Relaxed structures: BaNiO3

A uniaxial stress strained BaNiO3 along [11-20]. Positive strain is tensile. The atoms and the rest of the lattice relaxed, so that the only stress is the imposed one.

BaNiO3 (P63mc), -3% uniaxial strain along [11-20], relaxed in PBEsol (our DFT code):
{"group": "Cmc2_1", "cell": {"a": 5.42, "b": 9.781, "c": 4.799}, "sites": [["Ba", "4a", 0, 0.3331, 0.5258], ["Ni", "4a", 0, 0, 0.7548], ["O", "4a", 0, 0.1463, 0.0042], ["O", "8b", 0.2277, 0.0739, 0.5045]]}

BaNiO3 (P63mc), -1.5% uniaxial strain along [11-20], relaxed in PBEsol (our DFT code):
{"group": "Cmc2_1", "cell": {"a": 5.503, "b": 9.725, "c": 4.79}, "sites": [["Ba", "4a", 0, 0.3333, 0.5254], ["Ni", "4a", 0, 0, 0.7549], ["O", "4a", 0, 0.1474, 0.0044], ["O", "8b", 0.2251, 0.074, 0.5046]]}

BaNiO3 (P63mc), +1.5% uniaxial strain along [11-20], relaxed in PBEsol (our DFT code):
{"group": "Cmc2_1", "cell": {"a": 5.671, "b": 9.625, "c": 4.787}, "sites": [["Ba", "4a", 0, 0.3333, 0.9763], ["Ni", "4a", 0, 0, 0.2665], ["O", "4a", 0, 0.149, 0.5169], ["O", "8b", 0.2195, 0.0742, 0.0171]]}

BaNiO3 (P63mc), +3% uniaxial strain along [11-20], relaxed in PBEsol (our DFT code):
{"group": "Cmc2_1", "cell": {"a": 5.755, "b": 9.576, "c": 4.784}, "sites": [["Ba", "4a", 0, 0.3332, 0.9725], ["Ni", "4a", 0, 0.0001, 0.2674], ["O", "4a", 0, 0.1499, 0.5177], ["O", "8b", 0.2169, 0.0744, 0.0181]]}

BaNiO3 (P63mc), +3% uniaxial strain along [11-20], relaxed in mBEEF (VASP):
{"group": "Cmc2_1", "cell": {"a": 5.872, "b": 9.766, "c": 4.805}, "sites": [["Ba", "4a", 0, 0.3327, 0.975], ["Ni", "4a", 0, 0.0003, 0.2671], ["O", "4a", 0, 0.1474, 0.5174], ["O", "8b", 0.213, 0.0733, 0.0172]]}

BaNiO3 (P63mc), +3% uniaxial strain along [11-20], other dimensions held, relaxed in PBEsol (our DFT code):
{"group": "Cmc2_1", "cell": {"a": 5.755, "b": 9.677, "c": 4.792}, "sites": [["Ba", "4a", 0, 0.3331, 0.0513], ["Ni", "4a", 0, 0.0001, 0.7486], ["O", "4a", 0, 0.1484, 0.4981], ["O", "8b", 0.2167, 0.0738, 0.9978]]}

BaNiO3 (P63mc), +3% uniaxial strain along [11-20], other dimensions held, relaxed in mBEEF (VASP):
{"group": "Cmc2_1", "cell": {"a": 5.872, "b": 9.875, "c": 4.802}, "sites": [["Ba", "4a", 0, 0.3326, 0.9675], ["Ni", "4a", 0, 0, 0.2691], ["O", "4a", 0, 0.1459, 0.5189], ["O", "8b", 0.2131, 0.0728, 0.0192]]}
